Relaxed structures: CoSn2

Superlattices of CoSn2 and CoIn2 were built with (001) interfaces. Each has n planes of Sn and then n of In, and n was varied. Each stands free: its atoms and lattice relaxed, so the two kinds of layer share one in-plane lattice. The two pure crystals are given unstrained, in the same structure.

CoSn2 (I4/mcm), relaxed in PBEsol:
{"group": "I4/mcm", "cell": {"a": 6.28, "c": 5.398}, "sites": [["Co", "4a", 0, 0, 0.25], ["Sn", "8h", 0.1663, 0.3337, 0.5]]}

CoSn2 (I4/mcm), relaxed in HISS:
{"group": "I4/mcm", "cell": {"a": 6.235, "c": 5.349}, "sites": [["Co", "4a", 0, 0, 0.25], ["Sn", "8h", 0.1684, 0.3316, 0.5]]}

CoSn2 (I4/mcm), relaxed in HSE06:
{"group": "I4/mcm", "cell": {"a": 6.284, "c": 5.379}, "sites": [["Co", "4a", 0, 0, 0.25], ["Sn", "8h", 0.1677, 0.3323, 0.5]]}

CoInSn (P4/mbm), 1 + 1 superlattice, relaxed in r2SCAN:
{"group": "P4/mbm", "cell": {"a": 6.305, "c": 5.567}, "sites": [["Co", "4e", 0, 0, 0.2631], ["In", "4g", 0.2223, 0.7223, 0], ["Sn", "4h", 0.1602, 0.3398, 0.5]]}

CoInSn (P4/mbm), 1 + 1 superlattice, relaxed in HISS:
{"group": "P4/mbm", "cell": {"a": 6.213, "c": 5.521}, "sites": [["Co", "4e", 0, 0, 0.264], ["In", "4g", 0.2152, 0.7152, 0], ["Sn", "4h", 0.1635, 0.3365, 0.5]]}

CoInSn (P4/mbm), 1 + 1 superlattice, relaxed in HSE06:
{"group": "P4/mbm", "cell": {"a": 6.267, "c": 5.522}, "sites": [["Co", "4e", 0, 0, 0.2634], ["In", "4g", 0.2088, 0.7088, 0], ["Sn", "4h", 0.1626, 0.3374, 0.5]]}

CoInSn (P4/nbm), 2 + 2 superlattice, relaxed in r2SCAN:
{"group": "P4/nbm", "origin": 2, "cell": {"a": 6.287, "c": 11.227}, "sites": [["Co", "2a", 0.25, 0.25, 0], ["Co", "2b", 0.25, 0.25, 0.5], ["Co", "4g", 0.25, 0.25, 0.2612], ["In", "8m", 0.0241, 0.5241, 0.129], ["Sn", "8m", 0.0851, 0.5851, 0.6208]]}

CoInSn (P4/nbm), 2 + 2 superlattice, relaxed in HISS:
{"group": "P4/nbm", "origin": 2, "cell": {"a": 6.206, "c": 11.091}, "sites": [["Co", "2a", 0.25, 0.25, 0], ["Co", "2b", 0.25, 0.25, 0.5], ["Co", "4g", 0.25, 0.25, 0.2617], ["In", "8m", 0.0324, 0.5324, 0.1289], ["Sn", "8m", 0.083, 0.583, 0.6209]]}

CoInSn (P4/nbm), 2 + 2 superlattice, relaxed in HSE06:
{"group": "P4/nbm", "origin": 2, "cell": {"a": 6.255, "c": 11.109}, "sites": [["Co", "2a", 0.25, 0.25, 0], ["Co", "2b", 0.25, 0.25, 0.5], ["Co", "4g", 0.25, 0.25, 0.261], ["In", "8m", 0.0397, 0.5397, 0.1286], ["Sn", "8m", 0.0837, 0.5837, 0.6215]]}
